Relaxed structures: WMo3Se2Te6

In WMo3Se2Te6, one Se atom in 6 (next to 3 W) was replaced by S, As or Br. All runs used one cell of 36 atoms, in which the atoms and the lattice relaxed.

WMo3Se2Te6 (P3m1), relaxed in rev-vdW-DF2 (VASP):
{"group": "P3m1", "cell": {"a": 3.475, "c": 27.665}, "sites": [["Mo", "1a", 0, 0, 0.1217], ["Mo", "1b", "1/3", "2/3", 0.3781], ["Mo", "1b", "1/3", "2/3", 0.8645], ["Se", "1a", 0, 0, 0.8065], ["Se", "1b", "1/3", "2/3", 0.6939], ["Te", "1a", 0, 0, 0.3117], ["Te", "1a", 0, 0, 0.4446], ["Te", "1a", 0, 0, 0.9314], ["Te", "1b", "1/3", "2/3", 0.0553], ["Te", "1b", "1/3", "2/3", 0.1882], ["Te", "1b", "1/3", "2/3", 0.5685], ["W", "1a", 0, 0, 0.6356]]}

S substituting for Se (next to 3 W) in WMo3Se2Te6 (P3m1), 1 in 6, relaxed in rev-vdW-DF2 (VASP):
{"group": "P31m", "cell": {"a": 6.009, "c": 27.64}, "sites": [["Mo", "1a", 0, 0, 0.1359], ["Mo", "1a", 0, 0, 0.6215], ["Mo", "2b", "1/3", "2/3", 0.1361], ["Mo", "2b", "1/3", "2/3", 0.6216], ["Mo", "3c", 0, 0.3333, 0.8783], ["S", "1a", 0, 0, 0.3104], ["Se", "2b", "1/3", "2/3", 0.3052], ["Se", "3c", 0, 0.3329, 0.1942], ["Te", "1a", 0, 0, 0.4325], ["Te", "1a", 0, 0, 0.8117], ["Te", "1a", 0, 0, 0.945], ["Te", "2b", "1/3", "2/3", 0.4299], ["Te", "2b", "1/3", "2/3", 0.8117], ["Te", "2b", "1/3", "2/3", 0.9449], ["Te", "3c", 0, 0.3332, 0.6882], ["Te", "3c", 0, 0.3335, 0.069], ["Te", "3c", 0, 0.3337, 0.555], ["W", "3c", 0, 0.3253, 0.3633]]}

As substituting for Se (next to 3 W) in WMo3Se2Te6 (P3m1), 1 in 6, relaxed in rev-vdW-DF2 (VASP):
{"group": "P31m", "cell": {"a": 6.03, "c": 27.496}, "sites": [["As", "1a", 0, 0, 0.3052], ["Mo", "1a", 0, 0, 0.1368], ["Mo", "1a", 0, 0, 0.6212], ["Mo", "2b", "1/3", "2/3", 0.1373], ["Mo", "2b", "1/3", "2/3", 0.6212], ["Mo", "3c", 0, 0.3333, 0.8788], ["Se", "2b", "1/3", "2/3", 0.3049], ["Se", "3c", 0, 0.3315, 0.1952], ["Te", "1a", 0, 0, 0.4299], ["Te", "1a", 0, 0, 0.812], ["Te", "1a", 0, 0, 0.9456], ["Te", "2b", "1/3", "2/3", 0.4306], ["Te", "2b", "1/3", "2/3", 0.812], ["Te", "2b", "1/3", "2/3", 0.9455], ["Te", "3c", 0, 0.3332, 0.5544], ["Te", "3c", 0, 0.3334, 0.6879], ["Te", "3c", 0, 0.3339, 0.0698], ["W", "3c", 0, 0.3338, 0.3625]]}

Br substituting for Se (next to 3 W) in WMo3Se2Te6 (P3m1), 1 in 6, spin-polarized, relaxed in rev-vdW-DF2 (VASP):
{"group": "P31m", "cell": {"a": 6.019, "c": 27.623}, "sites": [["Br", "1a", 0, 0, 0.3076], ["Mo", "1a", 0, 0, 0.1353], ["Mo", "1a", 0, 0, 0.6218], ["Mo", "2b", "1/3", "2/3", 0.1354], ["Mo", "2b", "1/3", "2/3", 0.6216], ["Mo", "3c", 0, 0.3332, 0.8782], ["Se", "2b", "1/3", "2/3", 0.3045], ["Se", "3c", 0, 0.3332, 0.1934], ["Te", "1a", 0, 0, 0.4278], ["Te", "1a", 0, 0, 0.8115], ["Te", "1a", 0, 0, 0.9447], ["Te", "2b", "1/3", "2/3", 0.4352], ["Te", "2b", "1/3", "2/3", 0.8116], ["Te", "2b", "1/3", "2/3", 0.9447], ["Te", "3c", 0, 0.3326, 0.5551], ["Te", "3c", 0, 0.3335, 0.0682], ["Te", "3c", 0, 0.3336, 0.6883], ["W", "3c", 0, 0.3621, 0.3652]]}
